Relaxed structures: Na3CuO2

Biaxial strain was applied to Na3CuO2 in the (001) plane. Positive strain is tensile. Indices refer to the conventional cell of the ordered crystal (Ibam). The atoms and the rest of the lattice relaxed, so that the only stress is the imposed one.

Na3CuO2 (Ibam), relaxed in PBEsol (GPAW):
{"group": "Ibam", "cell": {"a": 5.281, "b": 10.453, "c": 5.915}, "sites": [["Cu", "4c", 0, 0, 0], ["Na", "4b", 0, 0.5, 0.25], ["Na", "8g", 0, 0.2375, 0.25], ["O", "8j", 0.248, 0.3743, 0.5]]}

Na3CuO2 (Ibam), -0.8% biaxial strain in the (001) plane, relaxed in PBEsol (GPAW):
{"group": "Ibam", "cell": {"a": 5.239, "b": 10.37, "c": 5.946}, "sites": [["Cu", "4c", 0, 0, 0], ["Na", "4b", 0, 0.5, 0.25], ["Na", "8g", 0, 0.2375, 0.25], ["O", "8j", 0.2465, 0.3737, 0.5]]}

Na3CuO2 (Ibam), -1.6% biaxial strain in the (001) plane, relaxed in PBEsol (GPAW):
{"group": "Ibam", "cell": {"a": 5.197, "b": 10.286, "c": 5.979}, "sites": [["Cu", "4c", 0, 0, 0], ["Na", "4b", 0, 0.5, 0.25], ["Na", "8g", 0, 0.2374, 0.25], ["O", "8j", 0.245, 0.3732, 0.5]]}

Na3CuO2 (Ibam), -2.4% biaxial strain in the (001) plane, relaxed in PBEsol (GPAW):
{"group": "Ibam", "cell": {"a": 5.155, "b": 10.202, "c": 6.013}, "sites": [["Cu", "4c", 0, 0, 0], ["Na", "4b", 0, 0.5, 0.25], ["Na", "8g", 0, 0.2372, 0.25], ["O", "8j", 0.2435, 0.3726, 0.5]]}

Na3CuO2 (Ibam), -2.4% biaxial strain in the (001) plane, other dimensions held, relaxed in PBEsol (GPAW):
{"group": "Ibam", "cell": {"a": 5.155, "b": 10.202, "c": 5.915}, "sites": [["Cu", "4c", 0, 0, 0], ["Na", "4b", 0, 0.5, 0.25], ["Na", "8g", 0, 0.2381, 0.25], ["O", "8j", 0.2433, 0.3726, 0.5]]}
